Crystal record: K4Pd2Te3Se (Cm)

K4Pd2Te3Se was derived from K2PdSe2 (Immm) by replacing 75% of the Se by Te in an ordered pattern.

How was it computed?
r2SCAN: meta-GGA DFT, gave the structure
HSE06: hybrid DFT, at the r2SCAN geometry
PBEsol: plane-wave DFT, relaxed for itself

Computing times, on virtual CPUs of a shared AMD EPYC server
Method | k-points | One run
r2SCAN | 4×4×4 | 1.8 min on 1 CPU
PBEsol | 4×4×4 | 86 s on 1 CPU
HSE06 | 3×3×2 | 58 s on 2 CPUs
One run is the wall time to compute the 10-atom cell from scratch, at fixed geometry with those k-points, plus any analysis of its bands, orbitals and charges, which differs between methods.

Spin-orbit coupling is left out of the properties listed below, though the crystal holds Te.

Where are the atoms?
The crystal is monoclinic (Cm). Its primitive cell in JSON:
{"lattice_angstrom": [[-1.9858, 3.9131, 5.0756], [1.9858, -3.9131, 5.0756], [7.9115, -0.0166, 0.0]], "species": ["K", "K", "K", "K", "Te", "Te", "Te", "Se", "Pd", "Pd"], "fractional": [[0.2972, 0.2937, 0.996], [0.3112, 0.2964, 0.5113], [0.7063, 0.7028, 0.996], [0.7036, 0.6888, 0.5113], [0.226, 0.774, 0.1126], [0.2127, 0.7873, 0.6067], [0.7725, 0.2275, 0.3837], [0.7834, 0.2166, 0.8906], [0.9941, 0.0059, 0.2408], [0.993, 0.007, 0.751]]}

What is known of its stability?
At 0 K, r2SCAN finds no imaginary vibration at the zone centre. Its r2SCAN energy of mixing from K2PdSe2 and K2PdTe2 in the Immm structure is +10 meV/atom.

What does the calculation predict?
Property | Method and value
Band gap (eV) | r2SCAN gives 0.77, HSE06 gives 1.05, PBEsol gives 0.45
Volume per atom (Å³) | r2SCAN gives 31.39, PBEsol gives 30.44
Bulk modulus (GPa) | PBEsol gives 25
Shear modulus (GPa) | PBEsol gives 11

In r2SCAN the gap is indirect; the valence edge is mainly Te p and Se p; the conduction edge is mainly Te p and Pd d.